Relaxed structures: PbSiAs2

Biaxial strain was applied to PbSiAs2 in the (0001) plane. Positive strain is tensile. Indices refer to the conventional cell of the ordered crystal (R3m). The atoms and the rest of the lattice relaxed, so that the only stress is the imposed one.

PbSiAs2 (R3m), -1.5% biaxial strain in the (0001) plane, relaxed in PBE+D3(BJ) (VASP):
{"group": "R3m", "cell": {"a": 3.82, "c": 26.129}, "sites": [["As", "3a", 0, 0, 0.1014], ["As", "3a", 0, 0, 0.6383], ["Pb", "3a", 0, 0, 0.4984], ["Si", "3a", 0, 0, 0.012]]}

PbSiAs2 (R3m), -0.75% biaxial strain in the (0001) plane, relaxed in PBE+D3(BJ) (VASP):
{"group": "R3m", "cell": {"a": 3.849, "c": 26.027}, "sites": [["As", "3a", 0, 0, 0.1017], ["As", "3a", 0, 0, 0.6388], ["Pb", "3a", 0, 0, 0.4972], ["Si", "3a", 0, 0, 0.0123]]}

PbSiAs2 (R3m), +0.75% biaxial strain in the (0001) plane, relaxed in PBE+D3(BJ) (VASP):
{"group": "R3m", "cell": {"a": 3.907, "c": 25.99}, "sites": [["As", "3a", 0, 0, 0.102], ["As", "3a", 0, 0, 0.6401], ["Pb", "3a", 0, 0, 0.495], ["Si", "3a", 0, 0, 0.0129]]}

PbSiAs2 (R3m), +1.5% biaxial strain in the (0001) plane, relaxed in PBE+D3(BJ) (VASP):
{"group": "R3m", "cell": {"a": 3.936, "c": 25.979}, "sites": [["As", "3a", 0, 0, 0.1021], ["As", "3a", 0, 0, 0.6407], ["Pb", "3a", 0, 0, 0.4941], ["Si", "3a", 0, 0, 0.0131]]}

PbSiAs2 (R3m), +1.5% biaxial strain in the (0001) plane, other dimensions held, relaxed in PBE+D3(BJ) (VASP):
{"group": "R3m", "cell": {"a": 3.936, "c": 26.034}, "sites": [["As", "3a", 0, 0, 0.102], ["As", "3a", 0, 0, 0.6409], ["Pb", "3a", 0, 0, 0.4939], ["Si", "3a", 0, 0, 0.0131]]}
